Computed properties of AgCuHgZrS4 (I-4)

AgCuHgZrS4 was derived from AgCuHgSnS4 (I-4) by replacing Sn by Zr.

VASP relaxed the cell in r2SCAN, with PBE PAW potentials (S, Cu, Zr_sv, Ag, Hg), a 500 eV cutoff, Gaussian smearing of 0.1 eV. That geometry also served for the hybrid HSE06 (VASP). A copy was also relaxed with PBEsol (GPAW) and the machine-learned potential PET-OMAD-S.

Computing times, on virtual CPUs of a shared Intel Xeon server
Method | k-points | One run
r2SCAN (VASP) | 9×9×9 | not given
PBEsol (GPAW) | 9×9×9 | 3.4 min on 8 CPUs
HSE06 (VASP) | 5×5×5 | not given
PET-OMAD-S | n/a | under 1 s on 1 CPU
One run is the wall time to compute the 8-atom cell from scratch, at fixed geometry with those k-points, plus any analysis of its bands, orbitals and charges, which differs between methods.

Spin-orbit coupling is left out of the properties listed below, though the crystal holds Hg. The formation energy's elemental references include the S8 molecule.

Tetragonal, I-4 (No. 82), with a = 5.753 Å, c = 11.085 Å
S 8g (0.220, 0.242, 0.3813)
Cu 2b (0, 0, 1/2)
Ag 2a (0, 0, 0)
Zr 2c (0, 1/2, 1/4)
Hg 2d (1/2, 0, 1/4)

Zr has 4 S at 2.43 Å; Cu has 4 S at 2.30 Å; Ag has 4 S at 2.55 Å.

At 0 K, PET-OMAD-S finds no imaginary vibration in a supercell of 64 atoms.

Band gap (eV): r2SCAN gives 0.76, HSE06 gives 1.61, PBEsol gives 0.61
Formation energy (eV/atom): r2SCAN gives −0.739, PBEsol gives −0.628, PET-OMAD-S gives −0.619
Volume per atom (Å³): r2SCAN gives 22.93, PBEsol gives 22.24, PET-OMAD-S gives 22.06
Bulk modulus (GPa): PET-OMAD-S gives 68

In r2SCAN the gap is indirect; the valence edge is mainly Cu d and S p; the conduction edge is mainly Zr d and Hg s.